Relaxed structures: GeSi4C4Sn

In GeSi4C4Sn, every Si atom was replaced by Ta or Pb. Each began in the structure of GeSi4C4Sn, and the atoms and the lattice relaxed within its symmetry.

GeSi4C4Sn (I-4), relaxed in PBEsol (VASP):
{"group": "I-4", "cell": {"a": 7.417, "c": 4.753}, "sites": [["C", "8g", 0.1068, 0.7906, 0.2851], ["Ge", "2d", 0, 0.5, 0.75], ["Si", "8g", 0.1141, 0.2832, 0.4587], ["Sn", "2a", 0, 0, 0]]}

GeSi4C4Sn (I-4), relaxed in r2SCAN+D3(BJ) (VASP):
{"group": "I-4", "cell": {"a": 7.408, "c": 4.746}, "sites": [["C", "8g", 0.107, 0.79, 0.2858], ["Ge", "2d", 0, 0.5, 0.75], ["Si", "8g", 0.1138, 0.2835, 0.459], ["Sn", "2a", 0, 0, 0]]}

GeTa4C4Sn (I-4), relaxed in PBEsol (VASP):
{"group": "I-4", "cell": {"a": 7.897, "c": 5.093}, "sites": [["C", "8g", 0.099, 0.8029, 0.267], ["Ge", "2d", 0, 0.5, 0.75], ["Sn", "2a", 0, 0, 0], ["Ta", "8g", 0.1197, 0.2727, 0.4504]]}

GePb4C4Sn (I-4), relaxed in PBEsol (VASP):
{"group": "I-4", "cell": {"a": 8.553, "c": 5.441}, "sites": [["C", "8g", 0.0963, 0.8157, 0.2426], ["Ge", "2d", 0, 0.5, 0.75], ["Pb", "8g", 0.1122, 0.2796, 0.4647], ["Sn", "2a", 0, 0, 0]]}

GePb4C4Sn (I-4), relaxed in r2SCAN+D3(BJ) (VASP):
{"group": "I-4", "cell": {"a": 8.603, "c": 5.468}, "sites": [["C", "8g", 0.096, 0.8165, 0.2407], ["Ge", "2d", 0, 0.5, 0.75], ["Pb", "8g", 0.1117, 0.28, 0.4659], ["Sn", "2a", 0, 0, 0]]}
